Relaxed structures: LaCo2P2

Films of LaCo2P2 with (101) faces were cut to different thicknesses. Each has the bulk's composition, and bare surfaces. Indices refer to the conventional cell of the ordered crystal (I4/mmm). The in-plane lattice was held at the bulk's, and all atoms relaxed.

The (101) surface of LaCo2P2 (I4/mmm), 3.5 Å film, spin-polarized, relaxed in PBEsol (VASP):
5
Lattice="6.1291 -0.0004 0 -1.1329 3.5506 0 0 0 15.5011" pbc="T T F"
P 4.837 1.543 6.578
Co 3.38 3.035 6.987
La 1.133 0.361 7.751
Co 3.882 1.239 8.514
P 2.424 2.73 8.923

The (101) surface of LaCo2P2 (I4/mmm), 7.1 Å film, spin-polarized, relaxed in PBEsol (VASP):
10
Lattice="6.1291 -0.0004 0 -1.1329 3.5506 0 0 0 19.033" pbc="T T F"
P 4.069 1.298 6.536
Co 2.818 2.855 7.216
La 0.975 0.311 7.468
Co 4.026 1.285 8.765
P 2.486 2.749 9.311
P -0.221 1.885 9.722
Co 4.369 3.35 10.268
La 2.423 0.773 11.565
Co -0.553 1.78 11.817
P 4.325 3.336 12.497

The (101) surface of LaCo2P2 (I4/mmm), 10.6 Å film, spin-polarized, relaxed in PBEsol (VASP):
15
Lattice="6.1291 -0.0004 0 -1.1329 3.5506 0 0 0 22.5649" pbc="T T F"
P 4.662 1.488 6.537
Co 3.25 2.993 7.044
La 1.071 0.342 7.661
Co 4.18 1.334 8.719
P 2.568 2.776 9.033
P -0.298 1.861 10.01
Co 4.208 3.299 10.425
La 2.265 0.723 11.282
Co 5.319 1.697 12.14
P 3.696 3.135 12.555
P 0.83 2.221 13.532
Co 0.351 0.112 13.846
La 3.46 1.104 14.904
Co 0.147 2.003 15.521
P 4.865 3.508 16.028
